Trigonal Bi2RuFeO6 from first principles

The starting structure is that of BiFeO3 (R3c), with 1/2 of the Fe replaced by Ru in one ordered arrangement.

VASP relaxed the cell in PBEsol, with PBE PAW potentials (O, Fe, Ru_pv, Bi_d), a 520 eV cutoff, Gaussian smearing of 0.1 eV. That geometry also served for SCAN (VASP). A copy was also relaxed with the machine-learned potential MACE-MPA-0.

Computing times, on virtual CPUs of a shared server
Method | k-points | One run
PBEsol (VASP) | 8×8×8 | 3.4 min on 8 CPUs
SCAN (VASP) | 8×8×8 | 6.1 min on 16 CPUs
MACE-MPA-0 | n/a | under 1 s on 1 CPU
One run is the wall time to compute the 10-atom cell from scratch, at fixed geometry with those k-points, plus any analysis of its bands, orbitals and charges, which differs between methods.

The density of states is a broadened average over interpolated bands, and can be 20% or more from the value at the Fermi level itself. PBEsol often misses the gap of magnetic compounds like this one. The spins were started parallel, and another order may lie lower.

data_Bi2RuFeO6
_symmetry_space_group_name_H-M 'R3'
_symmetry_Int_Tables_number 146
_cell_length_a 5.618
_cell_length_b 5.618
_cell_length_c 13.291
_cell_angle_alpha 90
_cell_angle_beta 90
_cell_angle_gamma 120
loop_
_atom_site_label
_atom_site_fract_x
_atom_site_fract_y
_atom_site_fract_z
O1 0.3111 0.2406 0.1203
O2 0.0948 0.35 0.2909
Fe1 0 0 0.2241
Ru1 0 0 0.7172
Bi1 0 0 0.488
Bi2 0 0 0.9908

Property | Method and value
Formation energy (eV/atom) | PBEsol gives −1.150
Spin moment per atom (μB) | PBEsol gives 0.39, SCAN gives 0.49
Volume per atom (Å³) | PBEsol gives 12.11, MACE-MPA-0 gives 13.00
Bulk modulus (GPa) | MACE-MPA-0 gives 77
Density of states within 0.4 eV of E_F (states/eV per atom) | PBEsol gives 0.69, SCAN gives 0.48

It has no band gap in PBEsol, and the states at the Fermi level are mainly Ru d and Fe d.

At 0 K, MACE-MPA-0 finds it unstable, with imaginary vibration in a supercell of 80 atoms (down to 188i cm⁻¹).